Relaxed structures: NaHS

One point defect at a time was put into NaHS: H vacancy; Na vacancy; H interstitial. The perfect cell has 36 atoms. Its lattice was held, and the atoms relaxed.

NaHS (P21/m), relaxed in r2SCAN (VASP):
{"group": "P2_1/m", "cell": {"a": 3.901, "b": 4.436, "c": 5.915, "beta": 99.73}, "sites": [["H", "2e", 0.4503, 0.75, 0.605], ["Na", "2e", 0.2384, 0.25, 0.7663], ["S", "2e", 0.2439, 0.25, 0.2511]]}

A neutral H vacancy in NaHS (P21/m), 36-atom cell, spin-polarized, relaxed in r2SCAN (VASP):
35
Lattice="-4.8938 4.436 5.8356 -4.8938 -4.436 5.8356 6.8101 4.436 5.8216" pbc="T T T"
S 0.696 1.111 1.528
H -2.748 -1.142 3.524
S -1.706 -1.124 4.371
Na 0.172 1.103 4.446
Na -3.743 -3.331 4.519
Na -3.688 1.109 4.463
Na -2.185 -1.153 7.209
Na 1.748 3.344 7.178
Na -2.2 3.375 7.199
S -4.183 1.112 7.281
S -0.306 1.114 7.29
H -3.122 1.107 8.105
H 0.783 1.12 8.077
H 4.689 5.55 8.139
H 0.689 5.542 8.178
H -7.633 -1.071 9.346
H -3.733 -1.147 9.346
H -3.73 3.348 9.347
H 0.168 3.296 9.356
S -6.599 -1.097 10.205
S -2.685 -1.108 10.19
S -2.69 3.318 10.198
S 1.23 3.346 10.179
S 1.225 7.741 10.184
Na -4.708 1.105 10.267
Na -0.812 1.105 10.263
Na -0.859 5.533 10.278
Na -3.162 3.32 13.03
Na 0.741 3.361 13.003
Na 0.745 7.737 13.011
S -5.184 1.108 13.092
S -1.222 1.115 13.097
S -1.292 5.548 13.116
H -0.27 5.555 13.989
H -4.736 3.349 15.204

A neutral H vacancy in NaHS (P21/m), 36-atom cell, spin-polarized, relaxed in PBEsol (VASP):
35
Lattice="-4.7905 4.4993 5.7933 -4.7905 -4.4993 5.7933 6.67 4.4993 5.7825" pbc="T T T"
S 0.598 1.128 1.576
H -2.749 -1.201 3.499
S -1.677 -1.156 4.336
Na 0.164 1.13 4.421
Na -3.592 1.126 4.458
Na -3.736 -3.375 4.559
Na 1.721 3.403 7.12
Na -2.152 -1.221 7.164
S -0.322 1.129 7.241
Na -2.164 3.47 7.175
S -4.08 1.122 7.25
H 0.845 1.126 7.944
H -2.915 1.12 7.955
H 4.74 5.617 8.084
H 0.678 5.629 8.165
H -3.703 -1.163 9.316
H 0.057 -1.132 9.304
H -7.532 -1.044 9.284
H -3.72 3.415 9.336
H 0.082 3.376 9.271
S 1.2 3.428 10.046
S -6.474 -1.092 10.139
S -2.599 -1.116 10.112
S -2.609 3.362 10.122
Na -4.605 1.121 10.154
Na -0.772 1.129 10.156
Na -0.855 5.616 10.234
Na -3.076 3.346 12.923
Na 0.768 3.418 12.889
Na 0.772 7.83 12.886
S -5.056 1.12 12.976
S -1.105 1.126 13.009
S -1.271 5.623 13.061
H -0.245 5.631 13.953
S -3.592 3.319 15.838

A neutral Na vacancy in NaHS (P21/m), 36-atom cell, spin-polarized, relaxed in r2SCAN (VASP):
35
Lattice="-4.8938 4.436 5.8356 -4.8938 -4.436 5.8356 6.8101 4.436 5.8216" pbc="T T T"
H 1.403 1.109 2.488
H -2.763 -1.248 3.529
H 1.044 2.959 3.907
S -1.69 -1.116 4.33
Na -3.674 1.109 4.444
Na 1.765 3.249 7.066
S -4.171 -3.327 7.167
Na -6.012 -1.144 7.234
Na -2.166 -1.136 7.18
S -4.194 1.109 7.237
Na -6.012 3.362 7.234
Na -2.166 3.354 7.18
S -0.23 1.109 7.254
S 3.604 5.545 7.329
H -3.138 1.109 8.068
H 0.822 5.545 8.069
H 4.689 5.545 8.125
H 0.586 1.109 8.324
H 0.21 3.361 9.273
H -7.657 -0.97 9.365
H -3.85 3.695 9.742
S -2.618 -1.09 10.117
S -2.618 3.308 10.117
S -6.584 -1.102 10.166
Na -4.638 1.109 10.203
Na 3.071 1.109 10.221
S 1.196 3.319 10.186
Na -0.86 5.545 10.312
Na -0.816 1.109 10.358
Na -3.129 3.405 12.902
S -5.116 1.109 13.058
S -1.226 5.545 13.147
H -0.149 5.545 13.952
H -4.684 3.293 15.108
S -3.698 3.335 16.022

A neutral Na vacancy in NaHS (P21/m), 36-atom cell, spin-polarized, relaxed in PBEsol (VASP) (doubtful):
35
Lattice="-4.7905 4.4993 5.7933 -4.7905 -4.4993 5.7933 6.67 4.4993 5.7825" pbc="T T T"
H 1.384 1.125 2.535
H -2.751 -1.276 3.501
S -1.646 -1.126 4.284
Na -3.614 -3.374 4.394
Na -3.536 1.125 4.412
Na 1.724 3.29 7.018
Na -2.106 -1.153 7.129
Na -2.106 3.403 7.129
S -4.091 -3.374 7.156
Na -5.885 -1.165 7.162
S -4.115 1.125 7.19
S -0.228 1.125 7.245
Na -5.885 3.415 7.162
S 3.512 5.624 7.275
H -3.03 1.125 8.013
H 0.9 5.624 8.003
H 4.654 5.624 8.021
H 0.638 1.125 8.296
H 0.147 3.393 9.226
H -7.542 -0.973 9.295
H -3.841 -1.449 9.645
H -3.841 3.699 9.645
S -2.581 -1.104 10.031
S -2.581 3.354 10.031
S -6.437 -1.124 10.077
S 1.195 3.362 10.095
Na -4.579 1.125 10.157
Na -0.867 5.624 10.227
Na -0.819 1.125 10.281
Na -3.066 3.459 12.811
S -5.006 1.125 13.015
S -1.196 5.624 13.062
H -0.047 5.624 13.792
H -4.644 3.356 15.02
S -3.596 3.387 15.888

A neutral H interstitial in NaHS (P21/m), 36-atom cell, spin-polarized, relaxed in r2SCAN (VASP):
37
Lattice="-4.8938 4.436 5.8356 -4.8938 -4.436 5.8356 6.8101 4.436 5.8216" pbc="T T T"
S 0.736 1.108 1.529
H 1.745 1.121 2.415
H -2.782 -1.101 3.534
S -1.691 -1.159 4.318
S 2.249 3.285 4.355
Na -3.699 1.126 4.465
Na -3.734 -3.333 4.607
Na 0.117 1.115 4.552
Na 1.73 3.32 7.126
Na -5.994 -1.144 7.18
Na -2.1 -1.134 7.166
Na -5.994 3.355 7.181
Na -2.132 3.36 7.185
S -4.155 1.104 7.284
S -0.379 1.122 7.343
H -2.995 1.1 7.971
H 1.161 1.118 8.05
H 0.825 5.523 8.036
H 2.047 1.116 8.105
H 4.665 5.528 8.119
H -3.692 -1.154 9.348
H -7.629 -1.1 9.318
H 0.241 -0.944 9.326
H 0.292 3.139 9.283
H -3.705 3.377 9.378
Na -0.722 5.534 10.117
S -6.595 -1.071 10.176
Na -4.658 1.097 10.216
Na -0.827 1.123 10.243
S 1.272 3.35 10.18
S -2.662 3.368 10.226
S 1.261 7.745 10.184
S -5.132 1.1 13.048
Na -3.18 3.323 13.013
S -1.051 5.522 12.961
S -1.261 1.106 13.094
H -0.289 5.605 14.068

A neutral H interstitial in NaHS (P21/m), 36-atom cell, spin-polarized, relaxed in PBEsol (VASP):
37
Lattice="-4.7905 4.4993 5.7933 -4.7905 -4.4993 5.7933 6.67 4.4993 5.7825" pbc="T T T"
S 0.686 1.123 1.559
H 1.694 1.15 2.471
H -2.829 -1.125 3.59
S -1.654 -1.195 4.276
S 2.203 3.292 4.307
Na -3.633 1.138 4.419
Na -3.657 -3.386 4.612
Na 0.068 1.128 4.583
Na -2.054 -1.175 7.124
Na -5.85 -1.14 7.123
Na -5.86 3.386 7.136
Na -2.068 3.433 7.142
Na 1.725 3.365 7.074
S -4.055 1.123 7.22
S 3.541 5.638 7.256
S -0.383 1.139 7.368
H -2.77 1.121 7.703
H 0.912 5.611 7.922
H 1.131 1.129 8.04
H 4.69 5.621 7.986
H 2.081 1.126 8.065
H 0.207 -0.877 9.232
H 0.269 3.079 9.179
H -3.713 -1.198 9.336
H -7.556 -1.141 9.302
H -3.712 3.464 9.328
Na -0.678 5.607 9.998
S -6.443 -1.054 10.082
Na -4.523 1.125 10.1
S 1.251 3.38 10.077
S -2.61 3.454 10.127
Na -0.874 1.134 10.225
S -4.986 1.121 12.921
Na -3.097 3.391 12.898
S -1.026 5.617 12.867
H -0.283 5.641 14.009
S -3.557 3.369 15.886
